Relaxed structures: Fe2CoAg

Superlattices of Fe2CoAg and Fe2CoAu were built with (001) interfaces. Each has n planes of Ag and then n of Au, and n was varied. Indices refer to the conventional cell of the ordered crystal (Pmmm). Each stands free: its atoms and lattice relaxed, so the two kinds of layer share one in-plane lattice. The two pure crystals are given unstrained, in the same structure.

Fe4Co2AgAu (Pmmm), 2 + 2 superlattice, spin-polarized, relaxed in PBE (VASP):
{"group": "Pmmm", "cell": {"a": 2.752, "b": 3.475, "c": 22.222}, "sites": [["Ag", "2t", 0.5, 0.5, 0.3747], ["Au", "2t", 0.5, 0.5, 0.1246], ["Co", "1f", 0.5, 0.5, 0], ["Co", "1h", 0.5, 0.5, 0.5], ["Co", "2t", 0.5, 0.5, 0.2496], ["Fe", "2q", 0, 0, 0.0527], ["Fe", "2q", 0, 0, 0.1964], ["Fe", "2q", 0, 0, 0.3016], ["Fe", "2q", 0, 0, 0.4476]]}

Fe2CoAu (Pmmm), spin-polarized, relaxed in PBE (VASP):
{"group": "Pmmm", "cell": {"a": 2.756, "b": 3.499, "c": 5.5}, "sites": [["Au", "1f", 0.5, 0.5, 0], ["Co", "1h", 0.5, 0.5, 0.5], ["Fe", "2q", 0, 0, 0.2875]]}
